Computed properties of Ga2Al2NP3 (P3m1)

The starting structure is that of GaP (P6_3mc), with 1/4 of the P replaced by N and 1/2 of the Ga replaced by Al in one ordered arrangement.

How was it computed?
VASP relaxed the cell in r2SCAN, with PBE PAW potentials (N, Al, P, Ga_d), a 520 eV cutoff, Gaussian smearing of 0.1 eV. That geometry also served for the hybrid HSE06 (VASP). A copy was also relaxed with PBEsol (VASP).

Computing times, on virtual CPUs of a shared AMD EPYC server
Method | k-points | One run
r2SCAN (VASP) | 11×11×3 | not given
PBEsol (VASP) | 11×11×3 | not given
MS2 (GPAW) | 11×11×3 | 3.4 min on 4 CPUs
TASK (VASP) | 11×11×3 | not given
HSE06 (VASP) | 12×12×4 | not given
RPA@r2SCAN (VASP) | n/a | not given
One run is the wall time to compute the 8-atom cell from scratch, at fixed geometry with those k-points, plus any analysis of its bands, orbitals and charges, which differs between methods. HSE06 (VASP) takes its exact exchange from every second k-point along each axis. The RPA's time for a cell covers about twenty starts of its program, on the primitive cell and several k-meshes, which count as one run.

The formation energy's elemental references include orthorhombic P.

Where are the atoms?
data_Ga2Al2NP3
_symmetry_space_group_name_H-M 'P3m1'
_symmetry_Int_Tables_number 156
_cell_length_a 3.673
_cell_length_b 3.673
_cell_length_c 12.147
_cell_angle_alpha 90
_cell_angle_beta 90
_cell_angle_gamma 120
loop_
_atom_site_label
_atom_site_fract_x
_atom_site_fract_y
_atom_site_fract_z
N1 0.3333 0.6667 0.6881
Al1 0.3333 0.6667 0.9916
Al2 0.6667 0.3333 0.7248
P1 0.6667 0.3333 0.4526
P2 0.3333 0.6667 0.1869
P3 0.6667 0.3333 0.9194
Ga1 0.6667 0.3333 0.2586
Ga2 0.3333 0.6667 0.526

What does the calculation predict?
Band gap (eV): r2SCAN gives 0.58, HSE06 gives 0.92, PBEsol gives 0.10
Formation energy (eV/atom): r2SCAN gives −0.556, PBEsol gives −0.442
Volume per atom (Å³): r2SCAN gives 17.74, PBEsol gives 17.67
Harmonic-mean electron mass (m_e): r2SCAN gives 0.195

In r2SCAN the gap is direct; the valence edge is mainly P p. TASK in the program VASP disagrees on the band gap, giving 1.43 eV.

What is known of its stability?
At 0 K, the machine-learned potential PET-OMat-S finds no imaginary vibration in a supercell of 32 atoms. The RPA's numerical error is about 5 meV per atom in a crystal with a clear gap and 15 in one without, or at times three times that, so it doesn't resolve smaller differences. In RPA@r2SCAN (VASP), at the r2SCAN geometry, this crystal's formation energy from the elements is −0.584 eV/atom.